Relaxed structures: IrPdNi4Ge4Si2

Biaxial strain was applied to IrPdNi4Ge4Si2 in the (100) plane. Positive strain is tensile. Indices refer to the conventional cell of the ordered crystal (I4mm). On the tetragonal axes of the simpler crystal in which Ir and Pd aren't told apart, (100) is of the type {110}. The atoms and the rest of the lattice relaxed, so that the only stress is the imposed one.

IrPdNi4Ge4Si2 (I4mm), +0.8% biaxial strain in the (100) plane, relaxed in r2SCAN:
{"group": "Imm2", "cell": {"a": 5.332, "b": 5.42, "c": 11.536}, "sites": [["Ge", "2a", 0, 0, 0.3409], ["Ge", "2a", 0, 0, 0.8408], ["Ge", "2b", 0, 0.5, 0.1459], ["Ge", "2b", 0, 0.5, 0.6444], ["Ir", "2b", 0, 0.5, 0.3575], ["Ni", "8e", 0.2485, 0.2515, 0.5146], ["Pd", "2b", 0, 0.5, 0.8559], ["Si", "2a", 0, 0, 0.1281], ["Si", "2a", 0, 0, 0.628]]}

IrPdNi4Ge4Si2 (I4mm), +0.8% biaxial strain in the (100) plane, relaxed in PBEsol:
{"group": "Imm2", "cell": {"a": 5.302, "b": 5.387, "c": 11.554}, "sites": [["Ge", "2a", 0, 0, 0.3412], ["Ge", "2a", 0, 0, 0.8411], ["Ge", "2b", 0, 0.5, 0.1465], ["Ge", "2b", 0, 0.5, 0.6462], ["Ir", "2b", 0, 0.5, 0.3572], ["Ni", "8e", 0.2483, 0.2519, 0.5138], ["Pd", "2b", 0, 0.5, 0.8563], ["Si", "2a", 0, 0, 0.1284], ["Si", "2a", 0, 0, 0.6282]]}

IrPdNi4Ge4Si2 (I4mm), +0.8% biaxial strain in the (100) plane, relaxed in HSE06:
{"group": "Imm2", "cell": {"a": 5.321, "b": 5.409, "c": 11.513}, "sites": [["Ge", "2a", 0, 0, 0.3405], ["Ge", "2a", 0, 0, 0.8403], ["Ge", "2b", 0, 0.5, 0.1461], ["Ge", "2b", 0, 0.5, 0.6435], ["Ir", "2b", 0, 0.5, 0.357], ["Ni", "8e", 0.2488, 0.2511, 0.5155], ["Pd", "2b", 0, 0.5, 0.8545], ["Si", "2a", 0, 0, 0.128], ["Si", "2a", 0, 0, 0.6279]]}

IrPdNi4Ge4Si2 (I4mm), +1.6% biaxial strain in the (100) plane, relaxed in r2SCAN:
{"group": "Imm2", "cell": {"a": 5.292, "b": 5.463, "c": 11.628}, "sites": [["Ge", "2a", 0, 0, 0.3402], ["Ge", "2a", 0, 0, 0.8399], ["Ge", "2b", 0, 0.5, 0.1464], ["Ge", "2b", 0, 0.5, 0.6448], ["Ir", "2b", 0, 0.5, 0.3576], ["Ni", "8e", 0.2485, 0.2518, 0.5149], ["Pd", "2b", 0, 0.5, 0.8561], ["Si", "2a", 0, 0, 0.1279], ["Si", "2a", 0, 0, 0.6275]]}

IrPdNi4Ge4Si2 (I4mm), +1.6% biaxial strain in the (100) plane, relaxed in PBEsol:
{"group": "Imm2", "cell": {"a": 5.264, "b": 5.429, "c": 11.645}, "sites": [["Ge", "2a", 0, 0, 0.3405], ["Ge", "2a", 0, 0, 0.8401], ["Ge", "2b", 0, 0.5, 0.1471], ["Ge", "2b", 0, 0.5, 0.6467], ["Ir", "2b", 0, 0.5, 0.3573], ["Ni", "8e", 0.2483, 0.2522, 0.514], ["Pd", "2b", 0, 0.5, 0.8565], ["Si", "2a", 0, 0, 0.1281], ["Si", "2a", 0, 0, 0.6276]]}

IrPdNi4Ge4Si2 (I4mm), +1.6% biaxial strain in the (100) plane, relaxed in HSE06:
{"group": "Imm2", "cell": {"a": 5.281, "b": 5.452, "c": 11.604}, "sites": [["Ge", "2a", 0, 0, 0.3398], ["Ge", "2a", 0, 0, 0.8392], ["Ge", "2b", 0, 0.5, 0.1466], ["Ge", "2b", 0, 0.5, 0.644], ["Ir", "2b", 0, 0.5, 0.3569], ["Ni", "8e", 0.2487, 0.2513, 0.5159], ["Pd", "2b", 0, 0.5, 0.8547], ["Si", "2a", 0, 0, 0.1279], ["Si", "2a", 0, 0, 0.6274]]}

IrPdNi4Ge4Si2 (I4mm), +2.4% biaxial strain in the (100) plane, relaxed in r2SCAN:
{"group": "Imm2", "cell": {"a": 5.256, "b": 5.506, "c": 11.719}, "sites": [["Ge", "2a", 0, 0, 0.3394], ["Ge", "2a", 0, 0, 0.8389], ["Ge", "2b", 0, 0.5, 0.1469], ["Ge", "2b", 0, 0.5, 0.6453], ["Ir", "2b", 0, 0.5, 0.3577], ["Ni", "8e", 0.2485, 0.2521, 0.5152], ["Pd", "2b", 0, 0.5, 0.8563], ["Si", "2a", 0, 0, 0.1277], ["Si", "2a", 0, 0, 0.6269]]}

IrPdNi4Ge4Si2 (I4mm), +2.4% biaxial strain in the (100) plane, relaxed in PBEsol:
{"group": "Imm2", "cell": {"a": 5.229, "b": 5.472, "c": 11.737}, "sites": [["Ge", "2a", 0, 0, 0.3398], ["Ge", "2a", 0, 0, 0.8391], ["Ge", "2b", 0, 0.5, 0.1476], ["Ge", "2b", 0, 0.5, 0.6472], ["Ir", "2b", 0, 0.5, 0.3575], ["Ni", "8e", 0.2484, 0.2526, 0.5143], ["Pd", "2b", 0, 0.5, 0.8568], ["Si", "2a", 0, 0, 0.1279], ["Si", "2a", 0, 0, 0.6268]]}

IrPdNi4Ge4Si2 (I4mm), +2.4% biaxial strain in the (100) plane, relaxed in HSE06:
{"group": "Imm2", "cell": {"a": 5.245, "b": 5.495, "c": 11.695}, "sites": [["Ge", "2a", 0, 0, 0.3391], ["Ge", "2a", 0, 0, 0.838], ["Ge", "2b", 0, 0.5, 0.1471], ["Ge", "2b", 0, 0.5, 0.6445], ["Ir", "2b", 0, 0.5, 0.3569], ["Ni", "8e", 0.2487, 0.2516, 0.5162], ["Pd", "2b", 0, 0.5, 0.8549], ["Si", "2a", 0, 0, 0.1278], ["Si", "2a", 0, 0, 0.6268]]}

IrPdNi4Ge4Si2 (I4mm), +2.4% biaxial strain in the (100) plane, other dimensions held, relaxed in r2SCAN:
{"group": "Imm2", "cell": {"a": 5.377, "b": 5.506, "c": 11.719}, "sites": [["Ge", "2a", 0, 0, 0.3396], ["Ge", "2a", 0, 0, 0.8395], ["Ge", "2b", 0, 0.5, 0.1467], ["Ge", "2b", 0, 0.5, 0.6444], ["Ir", "2b", 0, 0.5, 0.3583], ["Ni", "8e", 0.2483, 0.2519, 0.5155], ["Pd", "2b", 0, 0.5, 0.8563], ["Si", "2a", 0, 0, 0.1267], ["Si", "2a", 0, 0, 0.6264]]}

IrPdNi4Ge4Si2 (I4mm), +2.4% biaxial strain in the (100) plane, other dimensions held, relaxed in PBEsol:
{"group": "Imm2", "cell": {"a": 5.344, "b": 5.472, "c": 11.737}, "sites": [["Ge", "2a", 0, 0, 0.3401], ["Ge", "2a", 0, 0, 0.8398], ["Ge", "2b", 0, 0.5, 0.1474], ["Ge", "2b", 0, 0.5, 0.6464], ["Ir", "2b", 0, 0.5, 0.3581], ["Ni", "8e", 0.2481, 0.2523, 0.5145], ["Pd", "2b", 0, 0.5, 0.8569], ["Si", "2a", 0, 0, 0.1268], ["Si", "2a", 0, 0, 0.6264]]}

IrPdNi4Ge4Si2 (I4mm), +2.4% biaxial strain in the (100) plane, other dimensions held, relaxed in HSE06:
{"group": "Imm2", "cell": {"a": 5.366, "b": 5.495, "c": 11.695}, "sites": [["Ge", "2a", 0, 0, 0.3391], ["Ge", "2a", 0, 0, 0.8388], ["Ge", "2b", 0, 0.5, 0.147], ["Ge", "2b", 0, 0.5, 0.6434], ["Ir", "2b", 0, 0.5, 0.3576], ["Ni", "8e", 0.2487, 0.2513, 0.5166], ["Pd", "2b", 0, 0.5, 0.8547], ["Si", "2a", 0, 0, 0.1267], ["Si", "2a", 0, 0, 0.6264]]}
